Relaxed structures: La3MnGaS7

One point defect at a time was put into La3MnGaS7: La vacancy; H interstitial; O interstitial. The perfect cell has 24 atoms. Its lattice was held, and the atoms relaxed.

La3MnGaS7 (P63), spin-polarized, not the ground state, relaxed in r2SCAN:
{"group": "P6_3", "cell": {"a": 10.243, "c": 6.121}, "sites": [["Ga", "2b", "1/3", "2/3", 0.4144], ["La", "6c", 0.1414, 0.7658, 0.995], ["Mn", "2a", 0, 0, 0.2795], ["S", "2b", "1/3", "2/3", 0.7803], ["S", "6c", 0.0903, 0.8555, 0.5433], ["S", "6c", 0.0999, 0.519, 0.2667]]}

A neutral La vacancy in La3MnGaS7 (P63), 24-atom cell, spin-polarized, not the ground state, relaxed in r2SCAN:
23
Lattice="0 0 6.1206 10.2434 0 0 -5.1217 8.871 0" pbc="T T T"
S 1.772 0.711 0.298
S 8.773 1.087 0.304
S 5.019 6.904 0.487
S 5.106 3.017 1.635
S -1.648 4.58 1.597
S 1.96 5.068 1.696
S -0.459 7.967 1.703
Mn 10.238 0.001 1.796
Ga 0.036 5.92 2.532
La 3.215 1.264 2.95
La 7.508 2.139 2.925
La 4.461 5.517 3.025
S 0.279 1.989 3.177
S 3.408 8.255 3.318
S -3.687 7.747 3.411
S 5.494 0.903 4.621
S 6.692 4.323 4.625
S 3.122 3.62 4.698
S 0.019 5.85 4.748
Mn 5.05 8.841 4.899
Ga 5.123 2.922 5.509
La -2.297 6.768 6.03
La 0.507 3.436 6.106

A neutral La vacancy in La3MnGaS7 (P63), 24-atom cell, spin-polarized, not the ground state, relaxed in PBEsol (doubtful):
23
Lattice="0 0 5.9605 10.1213 0 0 -5.0607 8.7653 0" pbc="T T T"
S 1.734 0.736 0.288
S 8.69 1.113 0.304
S 4.893 6.957 0.352
S 5.044 2.995 1.622
S -1.641 4.502 1.555
S -0.424 7.907 1.629
S 1.953 4.874 1.667
Mn 5.041 8.763 1.754
Ga 0.048 5.845 2.451
La 7.401 2.028 2.832
La 3.136 1.264 2.854
La 4.454 5.464 2.944
S 0.214 1.822 3.298
S -3.639 7.648 3.314
S 3.408 8.129 3.281
S 5.4 0.838 4.493
S 6.663 4.272 4.483
S 3.082 3.617 4.561
S 0.08 5.883 4.67
Mn 5.02 8.76 4.789
Ga 5.075 2.879 5.345
La 0.448 3.396 5.854
La -2.279 6.728 5.863

A neutral La vacancy in La3MnGaS7 (P63), 24-atom cell, spin-polarized, not the ground state, relaxed in r2SCAN+rVV10:
23
Lattice="0 0 6.061 10.2046 0 0 -5.1023 8.8374 0" pbc="T T T"
S 1.765 0.716 0.264
S 8.707 1.081 0.267
S 4.978 6.86 0.436
S 5.084 3.01 1.647
S -1.653 4.578 1.612
S 1.964 5.039 1.685
S -0.423 7.964 1.682
Mn 5.083 8.83 1.747
Ga 0.05 5.914 2.519
La 3.189 1.262 2.935
La 7.475 2.112 2.908
La 4.459 5.498 3.018
S 0.27 1.987 3.127
S -3.659 7.701 3.34
S 3.376 8.207 3.263
S 5.463 0.874 4.604
S 6.694 4.295 4.606
S 3.108 3.614 4.673
S 0.063 5.873 4.733
Mn 5.024 8.799 4.827
Ga 5.107 2.903 5.47
La 0.483 3.424 6.048
La -2.284 6.757 5.977

A neutral H interstitial in La3MnGaS7 (P63), 24-atom cell, spin-polarized, not the ground state, relaxed in r2SCAN:
25
Lattice="0 0 6.1206 10.2434 0 0 -5.1217 8.871 0" pbc="T T T"
S 1.918 0.827 0.225
S 8.494 1.259 0.238
S 4.884 6.775 0.202
S -1.679 4.61 1.599
S 1.968 5.074 1.566
S -0.287 7.96 1.573
S 5.091 2.937 1.693
Mn 5.08 8.822 1.683
Ga -0.004 5.884 2.473
La 3.065 1.188 2.933
La 4.778 5.615 2.886
La 7.602 2.013 2.977
S 0.26 2.079 3.313
S -3.398 7.584 3.269
S 3.201 8.028 3.29
S 5.409 0.847 4.62
S 6.828 4.241 4.644
S 3.278 3.781 4.691
S 0.044 5.861 4.713
Mn 5.134 8.837 4.755
Ga 5.292 2.883 5.59
H 2.885 4.292 5.916
La -2.451 6.814 6.005
La 2.033 7.589 6.009
La 0.293 3.252 6.061

A neutral H interstitial in La3MnGaS7 (P63), 24-atom cell, spin-polarized, not the ground state, relaxed in PBEsol:
25
Lattice="0 0 5.9605 10.1213 0 0 -5.0607 8.7653 0" pbc="T T T"
S 4.818 6.681 0.145
S 1.918 0.807 0.161
S 8.405 1.248 0.174
S 1.991 4.995 1.546
S -0.286 7.895 1.549
S -1.681 4.526 1.559
Mn 5.047 8.742 1.574
S 5.029 2.907 1.719
Ga -0.014 5.81 2.419
La 3.016 1.171 2.893
La 7.523 1.971 2.919
La 4.716 5.562 2.857
S -3.357 7.478 3.133
S 3.145 7.927 3.143
S 0.269 2.051 3.16
S 5.352 0.804 4.522
S 6.761 4.211 4.529
S 3.193 3.732 4.576
S 0.057 5.785 4.649
Mn 5.069 8.736 4.565
Ga 5.212 2.854 5.46
H 2.788 4.293 5.828
La 0.314 3.189 5.917
La -2.428 6.749 5.867
La 2.031 7.51 5.89

A neutral H interstitial in La3MnGaS7 (P63), 24-atom cell, spin-polarized, not the ground state, relaxed in r2SCAN+rVV10:
25
Lattice="0 0 6.061 10.2046 0 0 -5.1023 8.8374 0" pbc="T T T"
S 1.93 0.832 0.187
S 8.456 1.263 0.2
S 4.863 6.731 0.169
S -1.685 4.591 1.596
S 1.97 5.042 1.574
S -0.278 7.945 1.575
Mn 5.07 8.797 1.636
S 5.067 2.927 1.697
Ga -0.007 5.863 2.459
La 3.049 1.193 2.924
La 4.761 5.591 2.877
La 7.57 1.998 2.955
S 0.26 2.087 3.244
S -3.376 7.545 3.204
S 3.172 7.99 3.223
S 5.384 0.827 4.591
S 6.813 4.226 4.61
S 3.253 3.769 4.655
S 0.046 5.841 4.691
Mn 5.109 8.808 4.678
Ga 5.27 2.869 5.541
H 2.869 4.273 5.892
La 0.295 3.241 6.01
La -2.44 6.799 5.96
La 2.034 7.556 5.97

A neutral O interstitial in La3MnGaS7 (P63), 24-atom cell, spin-polarized, not the ground state, relaxed in r2SCAN:
25
Lattice="0 0 6.1206 10.2434 0 0 -5.1217 8.871 0" pbc="T T T"
S 1.95 0.91 0.245
S 8.607 1.392 0.223
S 4.82 6.86 0.24
O 1.761 5.526 0.516
S -1.634 4.666 1.56
S -0.266 8.03 1.591
Mn -0.007 0.102 1.668
S 5.164 3.057 1.664
S 1.96 4.965 2.063
Ga -0.139 5.998 2.578
La 3.136 1.362 2.947
La 7.632 2.155 2.976
La 4.764 5.637 3.045
S 0.282 2.156 3.335
S -3.428 7.703 3.297
S 3.214 8.141 3.253
S 5.453 0.987 4.617
S 3.234 3.768 4.621
S 6.823 4.35 4.664
S -0.186 6.083 4.748
Mn 0.006 0.116 4.751
Ga 5.191 3.042 5.551
La 1.977 7.757 5.93
La 0.559 3.524 6.025
La -2.523 6.915 6.105

A neutral O interstitial in La3MnGaS7 (P63), 24-atom cell, spin-polarized, not the ground state, relaxed in PBEsol:
25
Lattice="0 0 5.9605 10.1213 0 0 -5.0607 8.7653 0" pbc="T T T"
La -2.51 6.849 0.019
S 1.931 0.901 0.178
S 8.505 1.394 0.151
S 4.749 6.776 0.173
O 1.728 5.467 0.539
S -1.637 4.584 1.533
Mn -0.014 0.108 1.561
S -0.268 7.964 1.569
S 5.112 3.027 1.681
S 1.993 4.847 2.068
Ga -0.127 5.916 2.527
La 3.082 1.353 2.882
La 7.55 2.115 2.93
La 4.715 5.585 2.995
S 3.162 8.04 3.101
S 0.283 2.128 3.187
S -3.381 7.607 3.156
S 5.383 0.948 4.505
S 3.161 3.74 4.52
Mn 0.007 0.109 4.562
S 6.778 4.323 4.557
S -0.192 6.019 4.69
Ga 5.139 3.009 5.417
La 1.964 7.669 5.8
La 0.542 3.47 5.906

A neutral O interstitial in La3MnGaS7 (P63), 24-atom cell, spin-polarized, not the ground state, relaxed in r2SCAN+rVV10:
25
Lattice="0 0 6.061 10.2046 0 0 -5.1023 8.8374 0" pbc="T T T"
La -2.515 6.895 0.001
S 1.954 0.911 0.206
S 8.568 1.402 0.182
S 4.796 6.823 0.197
O 1.752 5.509 0.529
Mn -0.008 0.104 1.63
S -1.638 4.644 1.561
S -0.258 8.012 1.593
S 5.148 3.047 1.671
S 1.97 4.925 2.065
Ga -0.131 5.974 2.561
La 3.118 1.364 2.929
La 7.601 2.139 2.963
La 4.749 5.618 3.029
S -3.406 7.666 3.228
S 3.184 8.103 3.179
S 0.281 2.153 3.268
S 5.422 0.972 4.588
S 3.213 3.766 4.6
S 6.813 4.336 4.634
Mn 0.006 0.111 4.682
S -0.186 6.064 4.724
Ga 5.175 3.031 5.507
La 1.974 7.729 5.884
La 0.549 3.507 5.982
